Crystal record: Ga4AlIn5P4Sb6 (Cm)

Ga4AlIn5P4Sb6 was built from Ga2Al3P2Sb3 (R3m; itself made from AlSb by substitution) by replacing 83.3% of the Al by In in an ordered pattern.

How was it computed?
Structure relaxed by r2SCAN in the program VASP. Also run on that structure: G0W0@r2SCAN (VASP).

Computing times, on virtual CPUs of a shared Intel Xeon server
Method | k-points | One run
r2SCAN (VASP) | 5×3×5 | 3.2 min on 16 CPUs
HSE06 (VASP) | 3×2×3 | 14 min on 16 CPUs
G0W0@r2SCAN (VASP) | 2×1×2 | 18 min on 16 CPUs
evGW0@r2SCAN (VASP) | 2×1×2 | 26 min on 16 CPUs
One run is the wall time to compute the 20-atom cell from scratch, at fixed geometry with those k-points, plus any analysis of its bands, orbitals and charges, which differs between methods.

The G0W0@r2SCAN gap is rough, as its basis and k-mesh aren't fully converged. Spin-orbit coupling is left out of the properties listed below, though the crystal holds Sb. The formation energy's elemental references include orthorhombic P.

Where are the atoms?
The crystal is monoclinic (Cm). Its primitive cell in extended XYZ format, in Å:
20
Lattice="-4.3109 0 0 0 -7.4443 -0.0066 2.1555 1.2562 17.5625" pbc="T T T"
Al 0 -7.439 0.065
In -2.155 -3.725 0.096
In -2.155 -1.216 13.778
In 0 -4.961 13.804
In -2.155 -6.198 6.903
In 0 -2.476 6.879
P 0 0.012 12.978
P -2.155 -3.711 13.013
P 0 -4.971 6.103
P -2.155 -1.225 6.083
Ga 0 0.009 10.621
Ga -2.155 -3.71 10.646
Ga 0 -4.983 3.745
Ga -2.155 -1.219 3.717
Sb -2.155 -1.135 16.596
Sb 0 -5.035 16.643
Sb -2.155 -6.19 9.73
Sb 0 -2.476 9.723
Sb 0 0 2.763
Sb -2.155 -3.723 2.89

What is known of its stability?
At 0 K, the machine-learned potential PET-OMat-S finds no imaginary vibration in a supercell of 40 atoms.

What does the calculation predict?
Band gap (eV): r2SCAN gives 0.20, G0W0@r2SCAN gives 0.69
Formation energy (eV/atom): r2SCAN gives −0.279
Volume per atom (Å³): r2SCAN gives 28.18

The r2SCAN gap is so narrow that the bands may be crossed or inverted. The self-consistent evGW0@r2SCAN in the program VASP gives a band gap of 0.75 eV. PBEsol in the program VASP disagrees on the formation energy, giving −0.137 eV/atom.